Relaxed structures: GeSi3

One point defect at a time was put into GeSi3: Ge-on-Si antisite (next to 4 Si); O interstitial. The perfect cell has 32 atoms. Its lattice was held, and the atoms relaxed.

A neutral Ge-on-Si antisite (next to 4 Si) in GeSi3 (P-4m2), 32-atom cell, relaxed in PBEsol (GPAW):
{"group": "I-42m", "cell": {"a": 11.001, "c": 10.981}, "sites": [["Ge", "2b", 0, 0, 0.5], ["Ge", "16j", 0, 0.2506, 0.7505], ["Si", "2a", 0, 0, 0], ["Si", "4c", 0, 0.5, 0], ["Si", "8i", 0.1247, 0.1247, 0.1222], ["Si", "8i", 0.127, 0.127, 0.6242], ["Si", "8i", 0.2494, 0.2494, 0.0001], ["Si", "16j", 0.1247, 0.375, 0.3782]]}

A neutral O interstitial in GeSi3 (P-4m2), 32-atom cell, relaxed in PBEsol (GPAW):
33
Lattice="7.7788 0 5.4903 0 7.7788 5.4903 -7.7788 0 5.4903" pbc="T T T"
Si -1.867 1.94 2.741
Si 1.945 1.941 2.749
Si -3.75 1.941 4.104
Si 0.031 1.943 4.096
Si 3.85 1.939 4.109
Ge -0.021 0.003 5.501
Ge -0.025 3.874 5.513
Ge 3.872 3.893 5.498
Ge 0 7.749 5.522
Si -2.07 3.96 6.78
Si 1.933 0.004 6.916
Si -5.812 3.911 6.937
Si 1.935 3.877 6.921
Si 5.826 3.884 6.902
Si -1.95 7.77 6.907
Si 1.936 7.771 6.903
Si -2.247 1.96 7.974
Si -1.952 5.817 8.238
Si 1.929 5.841 8.226
Si 5.829 5.829 8.24
Si 2.145 1.936 8.264
Si -5.833 5.841 8.251
O -0.714 2.115 8.558
Si 3.861 5.876 9.533
Si -3.901 5.814 9.559
Si 0.002 5.824 9.589
Si 0.375 1.963 9.779
Ge 3.807 3.943 10.891
Ge -3.942 7.743 10.933
Ge 3.875 7.772 10.995
Ge 0.035 3.926 11.064
Si -2.029 7.714 12.315
Si 0.002 5.819 15.078
